Relaxed structures: CuInS2

In CuInS2, one In atom in 8 was replaced by Se or Nb. All runs used one cell of 32 atoms, in which the atoms and the lattice relaxed.

Se substituting for In in CuInS2 (P-4m2), 1 in 8, spin-polarized, relaxed in r2SCAN:
32
Lattice="7.8634 0 5.5132 -0.0031 7.8602 5.5176 -0.0031 -7.8602 5.5176" pbc="T T T"
Se 1.371 1.965 3.044
S 2.003 -3.908 4.246
S 5.91 0.021 4.244
S 1.997 -0.064 4.383
S 1.997 3.994 4.383
Cu 0.027 -3.944 5.44
Cu 3.966 -0.001 5.503
Cu 0.042 -0.041 5.552
Cu 0.042 3.971 5.552
S 0.001 -2.016 6.748
S 3.954 -1.97 6.719
S -0.002 1.965 6.741
S 0.001 5.945 6.748
S 3.936 1.965 6.753
In 1.987 -2.008 8.252
In 5.903 -1.967 8.27
In 1.955 1.965 8.265
In 5.921 1.965 8.262
In 1.987 5.937 8.252
S 5.906 -3.951 9.762
S 2 -0.022 9.764
S 5.94 -0.006 9.8
S 5.94 3.936 9.8
Cu 3.963 -3.93 11.02
Cu 0.023 0.013 10.958
Cu 3.991 0.051 11.041
Cu 3.991 3.878 11.041
S 7.796 -5.895 12.125
S 3.951 -1.961 12.236
S 3.914 1.965 12.166
In 5.804 1.965 13.693
In 5.9 -1.964 13.788

Se substituting for In in CuInS2 (P-4m2), 1 in 8, spin-polarized, relaxed in PBEsol:
32
Lattice="7.7919 0 5.4875 0.0002 7.7854 5.4871 0.0002 -7.7854 5.4871" pbc="T T T"
Se 1.393 1.946 3.029
S 1.991 -3.862 4.244
S 5.856 0.021 4.241
S 1.984 -0.038 4.38
S 1.984 3.931 4.38
Cu 0.029 -3.896 5.402
Cu 0.035 -0.033 5.524
Cu 3.945 0.006 5.485
Cu 0.035 3.925 5.524
S 0.005 -1.993 6.684
S 3.919 -1.953 6.657
S 3.916 1.946 6.706
S 0.005 5.886 6.684
In 1.972 -1.998 8.205
In 5.848 -1.939 8.229
In 1.943 1.946 8.223
In 5.902 1.946 8.217
In 5.848 5.832 8.229
In 1.972 5.891 8.205
S 5.856 -3.914 9.728
S 1.991 -0.031 9.732
S 5.887 0 9.778
S 5.887 3.893 9.778
Cu 0.03 0.003 10.889
Cu 3.945 -3.899 10.972
Cu 3.943 0.043 10.978
Cu 3.943 3.849 10.978
S 7.751 -5.839 12.026
S 3.919 -1.94 12.144
S 3.832 1.946 12.111
S 7.789 1.946 12.175
In 5.738 1.946 13.615

Nb substituting for In in CuInS2 (P-4m2), 1 in 8, relaxed in r2SCAN:
{"group": "I-42m", "cell": {"a": 11.178, "c": 10.815}, "sites": [["Cu", "16j", 0.0015, 0.2487, 0.2529], ["In", "2a", 0, 0, 0], ["In", "4c", 0, 0.5, 0], ["In", "8i", 0.2486, 0.2486, 0.9978], ["Nb", "2b", 0, 0, 0.5], ["S", "8i", 0.1194, 0.1194, 0.3684], ["S", "8i", 0.1231, 0.1231, 0.8584], ["S", "16j", 0.1246, 0.374, 0.1405]]}

Nb substituting for In in CuInS2 (P-4m2), 1 in 8, relaxed in PBEsol:
{"group": "I-42m", "cell": {"a": 11.091, "c": 10.747}, "sites": [["Cu", "16j", 0.0017, 0.2488, 0.2528], ["In", "2a", 0, 0, 0], ["In", "4c", 0, 0.5, 0], ["In", "8i", 0.2487, 0.2487, 0.9975], ["Nb", "2b", 0, 0, 0.5], ["S", "8i", 0.1184, 0.1184, 0.3668], ["S", "8i", 0.123, 0.123, 0.8562], ["S", "16j", 0.1248, 0.374, 0.1427]]}
